Relaxed structures: LaYV2O8

Shear strain was applied to LaYV2O8 between [110] and [001]. The strain is the decrease of the right angle between them, in hundredths of a radian. Only the atoms relaxed in the strained cells.

LaYV2O8 (I-4m2), +1.12% shear strain between [110] and [001], relaxed in PBEsol (VASP):
{"group": "C2", "cell": {"a": 6.37, "b": 10.284, "c": 6.018, "beta": 121.31}, "sites": [["La", "2a", 0, 0, 0], ["O", "4c", 0.0737, 0.4075, 0.814], ["O", "4c", 0.089, 0.8381, 0.3232], ["O", "4c", 0.235, 0.1613, 0.3231], ["O", "4c", 0.2416, 0.0932, 0.8146], ["V", "2a", 0, 0.5007, 0], ["V", "2b", 0, 0.7491, 0.5], ["Y", "2b", 0, 0.2501, 0.5]]}

LaYV2O8 (I-4m2), +2.25% shear strain between [110] and [001], relaxed in PBEsol (VASP):
{"group": "C2", "cell": {"a": 6.37, "b": 10.284, "c": 5.987, "beta": 120.84}, "sites": [["La", "2a", 0, 0.9999, 0], ["O", "4c", 0.074, 0.4078, 0.8137], ["O", "4c", 0.0895, 0.8378, 0.3231], ["O", "4c", 0.2354, 0.161, 0.323], ["O", "4c", 0.2422, 0.0934, 0.8148], ["V", "2a", 0, 0.5015, 0], ["V", "2b", 0, 0.7482, 0.5], ["Y", "2b", 0, 0.2502, 0.5]]}

LaYV2O8 (I-4m2), +3.38% shear strain between [110] and [001], relaxed in PBEsol (VASP):
{"group": "C2", "cell": {"a": 6.37, "b": 10.284, "c": 5.957, "beta": 120.37}, "sites": [["La", "2a", 0, 0.9999, 0], ["O", "4c", 0.0744, 0.4081, 0.8133], ["O", "4c", 0.0898, 0.8375, 0.3231], ["O", "4c", 0.2358, 0.1608, 0.3229], ["O", "4c", 0.2428, 0.0937, 0.8151], ["V", "2a", 0, 0.5022, 0], ["V", "2b", 0, 0.7474, 0.5], ["Y", "2b", 0, 0.2502, 0.5]]}
